Relaxed structures: Ge3Si5

One point defect at a time was put into Ge3Si5: Si vacancy (site 5 of 5); Si-on-Ge antisite (site 2 of 3); Ge vacancy (site 3 of 3). The perfect cell has 32 atoms. Its lattice was held, and the atoms relaxed.

A neutral Si vacancy (site 5 of 5) in Ge3Si5 (Pmm2), 32-atom cell, relaxed in PBEsol (GPAW):
{"group": "Fmm2", "cell": {"a": 7.83, "b": 15.644, "c": 22.054}, "sites": [["Ge", "8b", 0.25, 0.25, 0.1883], ["Ge", "8c", 0, 0.1234, 0.0585], ["Ge", "8c", 0, 0.1242, 0.5597], ["Ge", "8d", 0.2497, 0, 0.1872], ["Ge", "16e", 0.2422, 0.1232, 0.2564], ["Si", "4a", 0, 0, 0.1235], ["Si", "4a", 0, 0, 0.6243], ["Si", "4a", 0, 0, 0.876], ["Si", "8b", 0.25, 0.25, 0.4368], ["Si", "8c", 0, 0.1122, 0.3253], ["Si", "8c", 0, 0.1257, 0.815], ["Si", "8c", 0, 0.2474, 0.3762], ["Si", "8c", 0, 0.2495, 0.6239], ["Si", "8d", 0.2351, 0, 0.4281], ["Si", "16e", 0.2472, 0.1218, 0.4941]]}

A neutral Si-on-Ge antisite (site 2 of 3) in Ge3Si5 (Pmm2), 32-atom cell, relaxed in PBEsol (GPAW):
{"group": "Fmm2", "cell": {"a": 7.83, "b": 15.644, "c": 22.054}, "sites": [["Ge", "4a", 0, 0, 0.3776], ["Ge", "8b", 0.25, 0.25, 0.186], ["Ge", "8c", 0, 0.123, 0.8127], ["Ge", "8c", 0, 0.1252, 0.3115], ["Ge", "8c", 0, 0.2496, 0.8776], ["Ge", "8d", 0.2499, 0, 0.1857], ["Si", "4a", 0, 0, 0.1224], ["Si", "4a", 0, 0, 0.6224], ["Si", "4a", 0, 0, 0.8777], ["Si", "8b", 0.25, 0.25, 0.4406], ["Si", "8c", 0, 0.1247, 0.5616], ["Si", "8c", 0, 0.125, 0.0619], ["Si", "8c", 0, 0.25, 0.6224], ["Si", "8d", 0.2466, 0, 0.9396], ["Si", "16e", 0.2494, 0.1247, 0.7492], ["Si", "16e", 0.2495, 0.1247, 0.0009]]}

A neutral Ge vacancy (site 3 of 3) in Ge3Si5 (Pmm2), 32-atom cell, relaxed in PBEsol (GPAW):
{"group": "Fmm2", "cell": {"a": 7.83, "b": 15.644, "c": 22.054}, "sites": [["Ge", "4a", 0, 0, 0.4357], ["Ge", "8b", 0.25, 0.25, 0.1254], ["Ge", "8c", 0, 0.2433, 0.9363], ["Ge", "8d", 0.2484, 0, 0.6275], ["Ge", "16e", 0.242, 0.1225, 0.0579], ["Si", "4a", 0, 0, 0.1907], ["Si", "4a", 0, 0, 0.6915], ["Si", "8b", 0.25, 0.25, 0.3728], ["Si", "8c", 0, 0.1033, 0.9887], ["Si", "8c", 0, 0.1234, 0.2529], ["Si", "8c", 0, 0.1249, 0.7526], ["Si", "8c", 0, 0.1271, 0.4995], ["Si", "8c", 0, 0.2495, 0.6904], ["Si", "8d", 0.2309, 0, 0.8812], ["Si", "16e", 0.2482, 0.1221, 0.8151]]}
